Relaxed structures: LiScRhSb

In LiScRhSb, every Sb atom was replaced by P or As. Each began in the structure of LiScRhSb, and the atoms and the lattice relaxed within its symmetry.

LiScRhSb (F-43m), relaxed in r2SCAN50 (VASP):
{"group": "F-43m", "cell": {"a": 6.334}, "sites": [["Li", "4a", 0, 0, 0], ["Rh", "4b", 0, 0, 0.5], ["Sb", "4d", 0.25, 0.25, 0.75], ["Sc", "4c", 0.25, 0.25, 0.25]]}

LiScRhP (F-43m), relaxed in PBEsol (Quantum ESPRESSO):
{"group": "F-43m", "cell": {"a": 5.995}, "sites": [["Li", "4a", 0, 0, 0], ["P", "4d", 0.25, 0.25, 0.75], ["Rh", "4b", 0, 0, 0.5], ["Sc", "4c", 0.25, 0.25, 0.25]]}

LiScRhP (F-43m), relaxed in MS2 (GPAW):
{"group": "F-43m", "cell": {"a": 6.055}, "sites": [["Li", "4a", 0, 0, 0], ["P", "4d", 0.25, 0.25, 0.75], ["Rh", "4b", 0, 0, 0.5], ["Sc", "4c", 0.25, 0.25, 0.25]]}

LiScRhP (F-43m), relaxed in r2SCAN50 (VASP):
{"group": "F-43m", "cell": {"a": 5.983}, "sites": [["Li", "4a", 0, 0, 0], ["P", "4d", 0.25, 0.25, 0.75], ["Rh", "4b", 0, 0, 0.5], ["Sc", "4c", 0.25, 0.25, 0.25]]}

LiScRhP (F-43m), relaxed in HSE06 (VASP):
{"group": "F-43m", "cell": {"a": 6.023}, "sites": [["Li", "4a", 0, 0, 0], ["P", "4d", 0.25, 0.25, 0.75], ["Rh", "4b", 0, 0, 0.5], ["Sc", "4c", 0.25, 0.25, 0.25]]}

LiScRhAs (F-43m), relaxed in PBEsol (Quantum ESPRESSO):
{"group": "F-43m", "cell": {"a": 6.132}, "sites": [["As", "4d", 0.25, 0.25, 0.75], ["Li", "4a", 0, 0, 0], ["Rh", "4b", 0, 0, 0.5], ["Sc", "4c", 0.25, 0.25, 0.25]]}

LiScRhAs (F-43m), relaxed in MS2 (GPAW):
{"group": "F-43m", "cell": {"a": 6.168}, "sites": [["As", "4d", 0.25, 0.25, 0.75], ["Li", "4a", 0, 0, 0], ["Rh", "4b", 0, 0, 0.5], ["Sc", "4c", 0.25, 0.25, 0.25]]}

LiScRhAs (F-43m), relaxed in r2SCAN50 (VASP):
{"group": "F-43m", "cell": {"a": 6.099}, "sites": [["As", "4d", 0.25, 0.25, 0.75], ["Li", "4a", 0, 0, 0], ["Rh", "4b", 0, 0, 0.5], ["Sc", "4c", 0.25, 0.25, 0.25]]}

LiScRhAs (F-43m), relaxed in HSE06 (VASP):
{"group": "F-43m", "cell": {"a": 6.151}, "sites": [["As", "4d", 0.25, 0.25, 0.75], ["Li", "4a", 0, 0, 0], ["Rh", "4b", 0, 0, 0.5], ["Sc", "4c", 0.25, 0.25, 0.25]]}

LiScRhAs (F-43m), held on the lattice of LiScRhSb, relaxed in r2SCAN (VASP):
{"group": "F-43m", "cell": {"a": 6.412}, "sites": [["As", "4d", 0.25, 0.25, 0.75], ["Li", "4a", 0, 0, 0], ["Rh", "4b", 0, 0, 0.5], ["Sc", "4c", 0.25, 0.25, 0.25]]}

LiScRhAs (F-43m), held on the lattice of LiScRhSb, relaxed in PBEsol (Quantum ESPRESSO):
{"group": "F-43m", "cell": {"a": 6.359}, "sites": [["As", "4d", 0.25, 0.25, 0.75], ["Li", "4a", 0, 0, 0], ["Rh", "4b", 0, 0, 0.5], ["Sc", "4c", 0.25, 0.25, 0.25]]}

LiScRhAs (F-43m), held on the lattice of LiScRhSb, relaxed in MS2 (GPAW):
{"group": "F-43m", "cell": {"a": 6.389}, "sites": [["As", "4d", 0.25, 0.25, 0.75], ["Li", "4a", 0, 0, 0], ["Rh", "4b", 0, 0, 0.5], ["Sc", "4c", 0.25, 0.25, 0.25]]}

LiScRhAs (F-43m), held on the lattice of LiScRhSb, relaxed in r2SCAN50 (VASP):
{"group": "F-43m", "cell": {"a": 6.334}, "sites": [["As", "4d", 0.25, 0.25, 0.75], ["Li", "4a", 0, 0, 0], ["Rh", "4b", 0, 0, 0.5], ["Sc", "4c", 0.25, 0.25, 0.25]]}

LiScRhAs (F-43m), held on the lattice of LiScRhSb, relaxed in HSE06 (VASP):
{"group": "F-43m", "cell": {"a": 6.382}, "sites": [["As", "4d", 0.25, 0.25, 0.75], ["Li", "4a", 0, 0, 0], ["Rh", "4b", 0, 0, 0.5], ["Sc", "4c", 0.25, 0.25, 0.25]]}
